Relaxed structures: ScInN2

A uniaxial stress strained ScInN2 along [100]. Positive strain is tensile. Indices refer to the conventional cell of the ordered crystal (Pm). On the cubic axes of the simpler crystal in which Sc and In aren't told apart, [100] is of the type <211>. The atoms and the rest of the lattice relaxed, so that the only stress is the imposed one.

ScInN2 (Pm), -3% uniaxial strain along [100], relaxed in PBEsol (VASP):
{"group": "Pm", "cell": {"a": 5.433, "b": 3.271, "c": 7.91, "beta": 90.15}, "sites": [["In", "1a", 0.6679, 0, 0.3403], ["In", "1a", 0.9987, 0, 0.9959], ["In", "1b", 0.4983, 0.5, 0.9988], ["N", "1a", 0.0108, 0, 0.503], ["N", "1a", 0.3278, 0, 0.1729], ["N", "1a", 0.6692, 0, 0.8207], ["N", "1b", 0.1673, 0.5, 0.8249], ["N", "1b", 0.4919, 0.5, 0.5091], ["N", "1b", 0.8332, 0.5, 0.1668], ["Sc", "1a", 0.3328, 0, 0.666], ["Sc", "1b", 0.1688, 0.5, 0.3343], ["Sc", "1b", 0.8332, 0.5, 0.6673]]}

ScInN2 (Pm), -1.5% uniaxial strain along [100], relaxed in PBEsol (VASP):
{"group": "Pm", "cell": {"a": 5.517, "b": 3.256, "c": 7.882, "beta": 90.03}, "sites": [["In", "1a", 0.6676, 0, 0.3404], ["In", "1a", 0.9988, 0, 0.9958], ["In", "1b", 0.4986, 0.5, 0.9988], ["N", "1a", 0.0112, 0, 0.5033], ["N", "1a", 0.3277, 0, 0.1724], ["N", "1a", 0.6688, 0, 0.821], ["N", "1b", 0.1668, 0.5, 0.8247], ["N", "1b", 0.4923, 0.5, 0.5088], ["N", "1b", 0.8329, 0.5, 0.1673], ["Sc", "1a", 0.333, 0, 0.6662], ["Sc", "1b", 0.1687, 0.5, 0.3341], ["Sc", "1b", 0.8336, 0.5, 0.6671]]}

ScInN2 (Pm), +1.5% uniaxial strain along [100], relaxed in PBEsol (VASP):
{"group": "Pm", "cell": {"a": 5.685, "b": 3.23, "c": 7.832, "beta": 90.47}, "sites": [["In", "1a", 0.667, 0, 0.6593], ["In", "1a", 0.9992, 0, 0.0041], ["In", "1b", 0.4993, 0.5, 0.0012], ["N", "1a", 0.012, 0, 0.4962], ["N", "1a", 0.327, 0, 0.8286], ["N", "1a", 0.668, 0, 0.1786], ["N", "1b", 0.1657, 0.5, 0.1758], ["N", "1b", 0.4928, 0.5, 0.4918], ["N", "1b", 0.8325, 0.5, 0.8317], ["Sc", "1a", 0.3333, 0, 0.3334], ["Sc", "1b", 0.1683, 0.5, 0.6664], ["Sc", "1b", 0.835, 0.5, 0.3331]]}

ScInN2 (Pm), +3% uniaxial strain along [100], relaxed in PBEsol (VASP):
{"group": "Pm", "cell": {"a": 5.769, "b": 3.219, "c": 7.809, "beta": 90.87}, "sites": [["In", "1a", 0.6665, 0, 0.6591], ["In", "1a", 0.9996, 0, 0.004], ["In", "1b", 0.4998, 0.5, 0.0011], ["N", "1a", 0.0124, 0, 0.4959], ["N", "1a", 0.3265, 0, 0.8292], ["N", "1a", 0.6675, 0, 0.1784], ["N", "1b", 0.1649, 0.5, 0.1761], ["N", "1b", 0.4928, 0.5, 0.4922], ["N", "1b", 0.8324, 0.5, 0.8312], ["Sc", "1a", 0.3335, 0, 0.3334], ["Sc", "1b", 0.168, 0.5, 0.6665], ["Sc", "1b", 0.8361, 0.5, 0.333]]}

ScInN2 (Pm), +3% uniaxial strain along [100], other dimensions held, relaxed in PBEsol (VASP):
{"group": "Pm", "cell": {"a": 5.769, "b": 3.243, "c": 7.856, "beta": 90.17}, "sites": [["In", "1a", 0.6665, 0, 0.6593], ["In", "1a", 0.9993, 0, 0.0041], ["In", "1b", 0.4994, 0.5, 0.001], ["N", "1a", 0.0122, 0, 0.4961], ["N", "1a", 0.3259, 0, 0.8288], ["N", "1a", 0.6688, 0, 0.1786], ["N", "1b", 0.1662, 0.5, 0.1759], ["N", "1b", 0.4926, 0.5, 0.492], ["N", "1b", 0.8315, 0.5, 0.8315], ["Sc", "1a", 0.3339, 0, 0.3334], ["Sc", "1b", 0.1678, 0.5, 0.6664], ["Sc", "1b", 0.836, 0.5, 0.3329]]}
